Relaxed structures: WCoSi

A uniaxial stress strained WCoSi along [010]. Positive strain is tensile. Indices refer to the conventional cell of the ordered crystal (Amm2). The atoms and the rest of the lattice relaxed, so that the only stress is the imposed one.

WCoSi (Amm2), -1.6% uniaxial strain along [010], relaxed in PBE (Quantum ESPRESSO):
{"group": "Amm2", "cell": {"a": 7.598, "b": 4.766, "c": 8.121}, "sites": [["Co", "2a", 0, 0, 0.8527], ["Co", "2b", 0.5, 0, 0.1673], ["Co", "4e", 0.5, 0.2405, 0.4085], ["Si", "4c", 0.2683, 0, 0.9905], ["Si", "4d", 0, 0.2431, 0.5975], ["W", "4c", 0.1896, 0, 0.3336], ["W", "4c", 0.318, 0, 0.6599]]}

WCoSi (Amm2), -0.8% uniaxial strain along [010], relaxed in PBE (Quantum ESPRESSO):
{"group": "Amm2", "cell": {"a": 7.58, "b": 4.805, "c": 8.109}, "sites": [["Co", "2a", 0, 0, 0.8529], ["Co", "2b", 0.5, 0, 0.1673], ["Co", "4e", 0.5, 0.24, 0.4087], ["Si", "4c", 0.2684, 0, 0.9904], ["Si", "4d", 0, 0.2425, 0.5974], ["W", "4c", 0.1894, 0, 0.3336], ["W", "4c", 0.3181, 0, 0.66]]}

WCoSi (Amm2), +0.8% uniaxial strain along [010], relaxed in PBE (Quantum ESPRESSO):
{"group": "Amm2", "cell": {"a": 7.544, "b": 4.883, "c": 8.087}, "sites": [["Co", "2a", 0, 0, 0.8533], ["Co", "2b", 0.5, 0, 0.1672], ["Co", "4e", 0.5, 0.239, 0.409], ["Si", "4c", 0.2685, 0, 0.9902], ["Si", "4d", 0, 0.2413, 0.5971], ["W", "4c", 0.1889, 0, 0.3335], ["W", "4c", 0.3182, 0, 0.66]]}

WCoSi (Amm2), +1.6% uniaxial strain along [010], relaxed in PBE (Quantum ESPRESSO):
{"group": "Amm2", "cell": {"a": 7.527, "b": 4.921, "c": 8.077}, "sites": [["Co", "2a", 0, 0, 0.8535], ["Co", "2b", 0.5, 0, 0.1671], ["Co", "4e", 0.5, 0.2385, 0.4092], ["Si", "4c", 0.2686, 0, 0.99], ["Si", "4d", 0, 0.2407, 0.597], ["W", "4c", 0.1887, 0, 0.3335], ["W", "4c", 0.3182, 0, 0.66]]}

WCoSi (Amm2), +1.6% uniaxial strain along [010], other dimensions held, relaxed in PBE (Quantum ESPRESSO):
{"group": "Amm2", "cell": {"a": 7.562, "b": 4.921, "c": 8.098}, "sites": [["Co", "2a", 0, 0, 0.854], ["Co", "2b", 0.5, 0, 0.167], ["Co", "4e", 0.5, 0.2386, 0.409], ["Si", "4c", 0.2689, 0, 0.9898], ["Si", "4d", 0, 0.2408, 0.5973], ["W", "4c", 0.1889, 0, 0.3336], ["W", "4c", 0.3184, 0, 0.6599]]}
